Relaxed structures: YCu

In YCu, every Cu atom was replaced by Al, Ga, Ge or Pd. Each began in the structure of YCu, and the atoms and the lattice relaxed within its symmetry.

YCu (Cmcm), relaxed in PBEsol (our DFT code):
{"group": "Cmcm", "cell": {"a": 3.687, "b": 10.172, "c": 4.426}, "sites": [["Cu", "4c", 0, 0.4299, 0.75], ["Y", "4c", 0, 0.1403, 0.75]]}

YCu (Cmcm), relaxed in BEEF-vdW (VASP):
{"group": "Cmcm", "cell": {"a": 3.728, "b": 10.402, "c": 4.537}, "sites": [["Cu", "4c", 0, 0.427, 0.75], ["Y", "4c", 0, 0.141, 0.75]]}

YAl (Cmcm), relaxed in PBEsol (our DFT code):
{"group": "Cmcm", "cell": {"a": 3.717, "b": 11.575, "c": 4.426}, "sites": [["Al", "4c", 0, 0.4325, 0.75], ["Y", "4c", 0, 0.1545, 0.75]]}

YAl (Cmcm), relaxed in BEEF-vdW (VASP):
{"group": "Cmcm", "cell": {"a": 3.834, "b": 11.575, "c": 4.419}, "sites": [["Al", "4c", 0, 0.4316, 0.75], ["Y", "4c", 0, 0.1525, 0.75]]}

YAl (Cmcm), relaxed in HSE06 (our DFT code) (doubtful: it relaxed to a cell whose proportions differ from the given one's by over 8%):
{"group": "Cmcm", "cell": {"a": 4.0, "b": 11.45, "c": 4.358}, "sites": [["Al", "4c", 0, 0.4305, 0.75], ["Y", "4c", 0, 0.1481, 0.75]]}

YGa (Cmcm), relaxed in PBEsol (our DFT code):
{"group": "Cmcm", "cell": {"a": 4.286, "b": 10.793, "c": 4.003}, "sites": [["Ga", "4c", 0, 0.4243, 0.25], ["Y", "4c", 0, 0.1401, 0.25]]}

YGa (Cmcm), relaxed in BEEF-vdW (VASP):
{"group": "Cmcm", "cell": {"a": 4.361, "b": 10.933, "c": 4.052}, "sites": [["Ga", "4c", 0, 0.4223, 0.25], ["Y", "4c", 0, 0.1395, 0.25]]}

YGa (Cmcm), relaxed in optB88-vdW (CP2K):
{"group": "Cmcm", "cell": {"a": 4.342, "b": 10.888, "c": 4.043}, "sites": [["Ga", "4c", 0, 0.4218, 0.25], ["Y", "4c", 0, 0.1396, 0.25]]}

YGe (Cmcm), relaxed in PBEsol (our DFT code):
{"group": "Cmcm", "cell": {"a": 4.238, "b": 10.618, "c": 3.915}, "sites": [["Ge", "4c", 0, 0.4157, 0.25], ["Y", "4c", 0, 0.1387, 0.25]]}

YGe (Cmcm), relaxed in BEEF-vdW (VASP):
{"group": "Cmcm", "cell": {"a": 4.286, "b": 10.76, "c": 3.976}, "sites": [["Ge", "4c", 0, 0.4144, 0.25], ["Y", "4c", 0, 0.1382, 0.25]]}

YPd (Cmcm), relaxed in PBEsol (our DFT code):
{"group": "Cmcm", "cell": {"a": 3.675, "b": 10.372, "c": 4.528}, "sites": [["Pd", "4c", 0, 0.4151, 0.75], ["Y", "4c", 0, 0.1377, 0.75]]}

YPd (Cmcm), relaxed in BEEF-vdW (VASP):
{"group": "Cmcm", "cell": {"a": 3.725, "b": 10.605, "c": 4.633}, "sites": [["Pd", "4c", 0, 0.4128, 0.75], ["Y", "4c", 0, 0.1371, 0.75]]}

YPd (Cmcm), relaxed in HSE06 (our DFT code):
{"group": "Cmcm", "cell": {"a": 3.753, "b": 10.452, "c": 4.58}, "sites": [["Pd", "4c", 0, 0.4148, 0.75], ["Y", "4c", 0, 0.1367, 0.75]]}

YPd (Cmcm), relaxed in optB88-vdW (CP2K):
{"group": "Cmcm", "cell": {"a": 3.717, "b": 10.527, "c": 4.566}, "sites": [["Pd", "4c", 0, 0.4121, 0.75], ["Y", "4c", 0, 0.137, 0.75]]}

YPd (Cmcm), held on the lattice of YCu, relaxed in PBEsol (our DFT code):
{"group": "Cmcm", "cell": {"a": 3.687, "b": 10.172, "c": 4.426}, "sites": [["Pd", "4c", 0, 0.4145, 0.75], ["Y", "4c", 0, 0.1387, 0.75]]}

YPd (Cmcm), held on the lattice of YCu, relaxed in BEEF-vdW (VASP):
{"group": "Cmcm", "cell": {"a": 3.727, "b": 10.404, "c": 4.537}, "sites": [["Pd", "4c", 0, 0.4126, 0.75], ["Y", "4c", 0, 0.138, 0.75]]}

YPd (Cmcm), held on the lattice of YCu, relaxed in r2SCAN (our DFT code):
{"group": "Cmcm", "cell": {"a": 3.746, "b": 10.248, "c": 4.487}, "sites": [["Pd", "4c", 0, 0.4143, 0.75], ["Y", "4c", 0, 0.1379, 0.75]]}

YPd (Cmcm), held on the lattice of YCu, relaxed in HSE06 (our DFT code):
{"group": "Cmcm", "cell": {"a": 3.764, "b": 10.142, "c": 4.619}, "sites": [["Pd", "4c", 0, 0.4151, 0.75], ["Y", "4c", 0, 0.137, 0.75]]}

YPd (Cmcm), held on the lattice of YCu, relaxed in optB88-vdW (CP2K):
{"group": "Cmcm", "cell": {"a": 3.714, "b": 10.321, "c": 4.516}, "sites": [["Pd", "4c", 0, 0.4121, 0.75], ["Y", "4c", 0, 0.1376, 0.75]]}
